Relaxed structures: Zn3CdGa2N2O4

A uniaxial stress strained Zn3CdGa2N2O4 along [100]. Positive strain is tensile. Indices refer to the conventional cell of the ordered crystal (P1). The atoms and the rest of the lattice relaxed, so that the only stress is the imposed one.

Zn3CdGa2N2O4 (P1), relaxed in r2SCAN (VASP):
12
Lattice="0.0431 -2.8316 -4.876 0.0147 2.8868 -4.908 5.3209 -0.0002 -0.0013" pbc="T T T"
Cd 0.057 -1.864 -6.488
O 0.674 1.737 -6.472
Zn 2.687 1.871 -6.466
O 3.099 -1.837 -6.449
N 3.421 0.919 -4.894
Ga 5.321 0.916 -4.898
Ga 2.656 -0.837 -4.845
N 0.774 -0.79 -4.737
O 0.656 1.994 -3.472
Zn 2.671 1.926 -3.36
Zn 5.333 -1.859 -3.311
O 3.302 -1.845 -3.319

Zn3CdGa2N2O4 (P1), -1.5% uniaxial strain along [100], relaxed in r2SCAN (VASP):
12
Lattice="0.0427 -2.8434 -4.8986 0.0138 2.9001 -4.9315 5.2411 -0.0009 -0.0011" pbc="T T T"
Cd 0.077 -1.873 -6.522
O 3.043 -1.845 -6.48
O 0.653 1.744 -6.503
Zn 2.661 1.88 -6.498
Ga 2.623 -0.843 -4.867
N 3.356 0.924 -4.917
Ga 5.248 0.922 -4.921
N 0.746 -0.794 -4.759
O 0.636 2.004 -3.489
Zn 2.645 1.936 -3.375
O 3.241 -1.853 -3.333
Zn 5.262 -1.868 -3.323

Zn3CdGa2N2O4 (P1), -1.5% uniaxial strain along [100], relaxed in PBEsol (VASP):
12
Lattice="0.0408 -2.8399 -4.8924 0.0132 2.8876 -4.9201 5.2333 0.0001 0.0002" pbc="T T T"
Cd 0.07 -1.87 -6.505
O 3.042 -1.844 -6.472
O 0.651 1.739 -6.491
Zn 2.659 1.871 -6.485
Ga 2.617 -0.844 -4.861
N 3.347 0.919 -4.908
Ga 5.235 0.916 -4.909
N 0.743 -0.799 -4.755
O 0.635 1.99 -3.474
Zn 2.642 1.923 -3.369
O 3.236 -1.852 -3.326
Zn 5.255 -1.864 -3.319

Zn3CdGa2N2O4 (P1), -0.75% uniaxial strain along [100], relaxed in r2SCAN (VASP):
12
Lattice="0.0428 -2.8375 -4.8872 0.0142 2.8933 -4.9196 5.281 -0.0005 -0.0011" pbc="T T T"
Cd 0.067 -1.868 -6.505
O 3.071 -1.841 -6.464
O 0.663 1.741 -6.487
Zn 2.674 1.875 -6.482
Ga 2.639 -0.84 -4.856
N 3.388 0.921 -4.905
Ga 5.284 0.919 -4.91
N 0.76 -0.792 -4.748
O 0.647 1.999 -3.48
Zn 2.659 1.931 -3.368
Zn 5.297 -1.863 -3.317
O 3.272 -1.849 -3.326

Zn3CdGa2N2O4 (P1), -0.75% uniaxial strain along [100], relaxed in PBEsol (VASP):
12
Lattice="0.0413 -2.8337 -4.8807 0.0134 2.8812 -4.9083 5.2732 0 0.0001" pbc="T T T"
Cd 0.061 -1.866 -6.488
O 3.07 -1.841 -6.456
O 0.662 1.736 -6.475
Zn 2.673 1.867 -6.468
N 3.379 0.917 -4.896
Ga 5.272 0.913 -4.897
Ga 2.633 -0.842 -4.85
N 0.756 -0.797 -4.744
O 0.645 1.986 -3.466
Zn 2.656 1.919 -3.362
Zn 5.289 -1.859 -3.312
O 3.266 -1.848 -3.318

Zn3CdGa2N2O4 (P1), +0.75% uniaxial strain along [100], relaxed in r2SCAN (VASP):
12
Lattice="0.0435 -2.8263 -4.8655 0.0149 2.8805 -4.897 5.3608 -0.0002 -0.0015" pbc="T T T"
Cd 5.408 -1.861 -6.474
O 0.683 1.734 -6.457
Zn 2.702 1.867 -6.451
O 3.127 -1.834 -6.436
N 3.453 0.916 -4.883
Ga 5.358 0.913 -4.887
Ga 2.673 -0.835 -4.835
N 0.787 -0.788 -4.728
O 0.666 1.989 -3.463
Zn 2.685 1.921 -3.354
Zn 5.37 -1.855 -3.305
O 3.332 -1.841 -3.312

Zn3CdGa2N2O4 (P1), +0.75% uniaxial strain along [100], relaxed in PBEsol (VASP):
12
Lattice="0.0422 -2.8222 -4.8587 0.0138 2.8685 -4.8855 5.3529 0 -0.0002" pbc="T T T"
Cd 5.394 -1.857 -6.456
O 3.127 -1.834 -6.427
O 0.682 1.73 -6.444
Zn 2.701 1.857 -6.437
N 3.445 0.91 -4.874
Ga 5.346 0.907 -4.875
Ga 2.666 -0.837 -4.828
N 0.782 -0.793 -4.723
O 0.664 1.977 -3.449
Zn 5.36 -1.851 -3.299
O 3.326 -1.84 -3.305
Zn 2.684 1.908 -3.35

Zn3CdGa2N2O4 (P1), +1.5% uniaxial strain along [100], relaxed in r2SCAN (VASP):
12
Lattice="0.0443 -2.821 -4.8555 0.0151 2.8742 -4.8864 5.4007 -0.0005 -0.0018" pbc="T T T"
Cd 5.437 -1.858 -6.46
O 3.154 -1.831 -6.422
O 0.693 1.73 -6.443
Zn 2.718 1.862 -6.437
N 3.486 0.913 -4.873
Ga 5.396 0.91 -4.877
Ga 2.69 -0.833 -4.825
N 0.799 -0.787 -4.718
O 0.675 1.983 -3.455
Zn 5.407 -1.852 -3.3
O 3.362 -1.838 -3.306
Zn 2.7 1.916 -3.347

Zn3CdGa2N2O4 (P1), +1.5% uniaxial strain along [100], relaxed in PBEsol (VASP):
12
Lattice="0.0429 -2.8167 -4.8481 0.0141 2.8624 -4.8746 5.3927 -0.0001 -0.0005" pbc="T T T"
Cd 5.424 -1.853 -6.441
O 3.154 -1.831 -6.413
O 0.692 1.727 -6.43
Zn 2.716 1.852 -6.422
N 3.477 0.907 -4.864
Ga 5.384 0.905 -4.864
Ga 2.682 -0.836 -4.818
N 0.794 -0.791 -4.713
O 0.674 1.972 -3.44
O 3.356 -1.837 -3.299
Zn 5.397 -1.846 -3.293
Zn 2.699 1.904 -3.344

Zn3CdGa2N2O4 (P1), +1.5% uniaxial strain along [100], other dimensions held, relaxed in r2SCAN (VASP):
12
Lattice="0.0438 -2.8318 -4.8762 0.0148 2.8867 -4.9081 5.4007 -0.0002 -0.0013" pbc="T T T"
Cd 5.444 -1.863 -6.486
O 0.689 1.738 -6.47
Zn 2.72 1.87 -6.465
O 3.153 -1.836 -6.449
N 3.482 0.917 -4.895
Ga 5.396 0.914 -4.898
Ga 2.691 -0.836 -4.846
N 0.796 -0.788 -4.738
O 0.671 1.991 -3.471
Zn 2.702 1.925 -3.364
Zn 5.41 -1.858 -3.313
O 3.359 -1.843 -3.322

Zn3CdGa2N2O4 (P1), +1.5% uniaxial strain along [100], other dimensions held, relaxed in PBEsol (VASP):
12
Lattice="0.0424 -2.8279 -4.8695 0.0138 2.8748 -4.8967 5.3927 0 0" pbc="T T T"
Cd 5.43 -1.859 -6.468
O 0.688 1.734 -6.458
Zn 2.718 1.86 -6.45
O 3.153 -1.837 -6.44
N 3.474 0.911 -4.885
Ga 5.384 0.909 -4.886
Ga 2.683 -0.839 -4.839
N 0.791 -0.793 -4.734
O 0.67 1.979 -3.457
Zn 2.701 1.911 -3.359
Zn 5.401 -1.853 -3.308
O 3.353 -1.843 -3.314
